Relaxed structures: Al3BN2P2

One point defect at a time was put into Al3BN2P2: B vacancy; N vacancy. The perfect cell has 64 atoms. Its lattice was held, and the atoms relaxed.

Al3BN2P2 (P-4m2), relaxed in r2SCAN+D3(BJ):
{"group": "P-4m2", "cell": {"a": 3.31, "c": 9.298}, "sites": [["Al", "1b", 0.5, 0.5, 0], ["Al", "2e", 0, 0, 0.2139], ["B", "1c", 0.5, 0.5, 0.5], ["N", "2g", 0, 0.5, 0.8947], ["P", "2g", 0, 0.5, 0.3823]]}

A neutral B vacancy in Al3BN2P2 (P-4m2), 64-atom cell, relaxed in r2SCAN:
{"group": "I-42m", "cell": {"a": 9.396, "c": 18.672}, "sites": [["Al", "4d", 0, 0.5, 0.25], ["Al", "4e", 0, 0, 0.2499], ["Al", "8i", 0.2486, 0.2486, 0.2494], ["Al", "16j", 0.0003, 0.2509, 0.644], ["Al", "16j", 0.0077, 0.2452, 0.8565], ["B", "2b", 0, 0, 0.5], ["B", "4c", 0, 0.5, 0], ["B", "8i", 0.2488, 0.2488, 0.9993], ["N", "8i", 0.1239, 0.1239, 0.1971], ["N", "8i", 0.1254, 0.1254, 0.697], ["N", "16j", 0.1234, 0.3738, 0.3018], ["P", "8i", 0.1193, 0.1193, 0.9456], ["P", "8i", 0.1251, 0.1251, 0.442], ["P", "16j", 0.1232, 0.3731, 0.059]]}

A neutral B vacancy in Al3BN2P2 (P-4m2), 64-atom cell, relaxed in PBEsol:
{"group": "I-42m", "cell": {"a": 9.389, "c": 18.645}, "sites": [["Al", "4d", 0, 0.5, 0.25], ["Al", "4e", 0, 0, 0.2501], ["Al", "8i", 0.2486, 0.2486, 0.2491], ["Al", "16j", 0.0002, 0.251, 0.644], ["Al", "16j", 0.0088, 0.244, 0.8567], ["B", "2b", 0, 0, 0.5], ["B", "4c", 0, 0.5, 0], ["B", "8i", 0.2481, 0.2481, 0.9995], ["N", "8i", 0.1237, 0.1237, 0.1969], ["N", "8i", 0.1253, 0.1253, 0.6968], ["N", "16j", 0.1239, 0.3738, 0.3018], ["P", "8i", 0.1163, 0.1163, 0.9481], ["P", "8i", 0.1257, 0.1257, 0.4425], ["P", "16j", 0.1227, 0.3727, 0.0587]]}

A neutral B vacancy in Al3BN2P2 (P-4m2), 64-atom cell, relaxed in r2SCAN+D3(BJ):
{"group": "I-42m", "cell": {"a": 9.363, "c": 18.596}, "sites": [["Al", "4d", 0, 0.5, 0.25], ["Al", "4e", 0, 0, 0.25], ["Al", "8i", 0.2486, 0.2486, 0.2493], ["Al", "16j", 0.0003, 0.2509, 0.6441], ["Al", "16j", 0.0078, 0.2449, 0.8565], ["B", "2b", 0, 0, 0.5], ["B", "4c", 0, 0.5, 0], ["B", "8i", 0.2486, 0.2486, 0.9993], ["N", "8i", 0.1239, 0.1239, 0.1971], ["N", "8i", 0.1254, 0.1254, 0.6969], ["N", "16j", 0.1236, 0.3738, 0.3018], ["P", "8i", 0.1184, 0.1184, 0.946], ["P", "8i", 0.1253, 0.1253, 0.442], ["P", "16j", 0.1232, 0.373, 0.059]]}

A neutral N vacancy in Al3BN2P2 (P-4m2), 64-atom cell, spin-polarized, relaxed in r2SCAN:
{"group": "Fmm2", "cell": {"a": 13.288, "b": 13.288, "c": 18.672}, "sites": [["Al", "8c", 0, 0.1227, 0.0177], ["Al", "8c", 0, 0.1237, 0.7316], ["Al", "8c", 0, 0.1248, 0.2318], ["Al", "8c", 0, 0.1317, 0.5218], ["Al", "8d", 0.1251, 0, 0.125], ["Al", "8d", 0.1258, 0, 0.6214], ["Al", "16e", 0.1252, 0.2493, 0.1253], ["Al", "16e", 0.2491, 0.1255, 0.5174], ["Al", "16e", 0.2497, 0.1242, 0.7323], ["B", "8d", 0.1238, 0, 0.3755], ["B", "8d", 0.1253, 0, 0.8753], ["B", "16e", 0.1243, 0.2498, 0.8745], ["N", "4a", 0, 0, 0.0726], ["N", "8b", 0.25, 0.25, 0.0724], ["N", "8c", 0, 0.2433, 0.0736], ["N", "8d", 0.2487, 0, 0.0708], ["N", "16e", 0.1248, 0.1239, 0.6774], ["N", "16e", 0.1258, 0.1244, 0.1782], ["P", "4a", 0, 0, 0.3161], ["P", "4a", 0, 0, 0.8165], ["P", "8b", 0.25, 0.25, 0.3161], ["P", "8c", 0, 0.2495, 0.8152], ["P", "8d", 0.2494, 0, 0.3171], ["P", "16e", 0.1237, 0.1253, 0.4341], ["P", "16e", 0.1251, 0.1251, 0.9337]]}

A neutral N vacancy in Al3BN2P2 (P-4m2), 64-atom cell, spin-polarized, relaxed in PBEsol:
{"group": "Fmm2", "cell": {"a": 13.278, "b": 13.278, "c": 18.645}, "sites": [["Al", "8c", 0, 0.1231, 0.0179], ["Al", "8c", 0, 0.1232, 0.7313], ["Al", "8c", 0, 0.1247, 0.2316], ["Al", "8c", 0, 0.1295, 0.5225], ["Al", "8d", 0.125, 0, 0.1249], ["Al", "8d", 0.1255, 0, 0.6215], ["Al", "16e", 0.1254, 0.2494, 0.1253], ["Al", "16e", 0.249, 0.1255, 0.5175], ["Al", "16e", 0.2498, 0.1245, 0.7322], ["B", "8d", 0.1238, 0, 0.3755], ["B", "8d", 0.1253, 0, 0.8753], ["B", "16e", 0.1241, 0.2497, 0.8745], ["N", "4a", 0, 0, 0.0724], ["N", "8b", 0.25, 0.25, 0.0721], ["N", "8c", 0, 0.2444, 0.0736], ["N", "8d", 0.2487, 0, 0.0706], ["N", "16e", 0.1249, 0.124, 0.6774], ["N", "16e", 0.1257, 0.1244, 0.1782], ["P", "4a", 0, 0, 0.3165], ["P", "4a", 0, 0, 0.8172], ["P", "8b", 0.25, 0.25, 0.3169], ["P", "8c", 0, 0.2494, 0.8155], ["P", "8d", 0.2494, 0, 0.3175], ["P", "16e", 0.1234, 0.1251, 0.4336], ["P", "16e", 0.1251, 0.1251, 0.9333]]}

A neutral N vacancy in Al3BN2P2 (P-4m2), 64-atom cell, spin-polarized, relaxed in r2SCAN+D3(BJ):
{"group": "Fmm2", "cell": {"a": 13.241, "b": 13.241, "c": 18.596}, "sites": [["Al", "8c", 0, 0.1228, 0.0178], ["Al", "8c", 0, 0.1237, 0.7316], ["Al", "8c", 0, 0.1248, 0.2317], ["Al", "8c", 0, 0.131, 0.5222], ["Al", "8d", 0.1251, 0, 0.125], ["Al", "8d", 0.1253, 0, 0.621], ["Al", "16e", 0.1252, 0.2493, 0.1253], ["Al", "16e", 0.2491, 0.1255, 0.5175], ["Al", "16e", 0.2496, 0.1241, 0.7322], ["B", "8d", 0.1238, 0, 0.3756], ["B", "8d", 0.1253, 0, 0.8753], ["B", "16e", 0.1243, 0.2498, 0.8745], ["N", "4a", 0, 0, 0.0727], ["N", "8b", 0.25, 0.25, 0.0724], ["N", "8c", 0, 0.2435, 0.0737], ["N", "8d", 0.2488, 0, 0.0707], ["N", "16e", 0.1247, 0.1238, 0.6773], ["N", "16e", 0.1258, 0.1244, 0.1782], ["P", "4a", 0, 0, 0.3161], ["P", "4a", 0, 0, 0.8166], ["P", "8b", 0.25, 0.25, 0.3161], ["P", "8c", 0, 0.2495, 0.8152], ["P", "8d", 0.2494, 0, 0.3171], ["P", "16e", 0.1236, 0.1252, 0.4341], ["P", "16e", 0.1251, 0.1251, 0.9337]]}
